Relaxed structures: BTaO4

Superlattices of BTaO4 and BNbO4 were built with (001) interfaces. Each has n planes of Ta and then n of Nb, and n was varied. Each stands free: its atoms and lattice relaxed, so the two kinds of layer share one in-plane lattice. The two pure crystals are given unstrained, in the same structure.

B2TaNbO8 (I-4m2), 1 + 1 superlattice, relaxed in PBEsol (Quantum ESPRESSO):
{"group": "I-4m2", "cell": {"a": 6.222, "c": 5.478}, "sites": [["B", "2a", 0, 0, 0], ["B", "2d", 0, 0.5, 0.75], ["Nb", "2b", 0, 0, 0.5], ["O", "8i", 0, 0.1787, 0.1754], ["O", "8i", 0, 0.3214, 0.5742], ["Ta", "2c", 0, 0.5, 0.25]]}
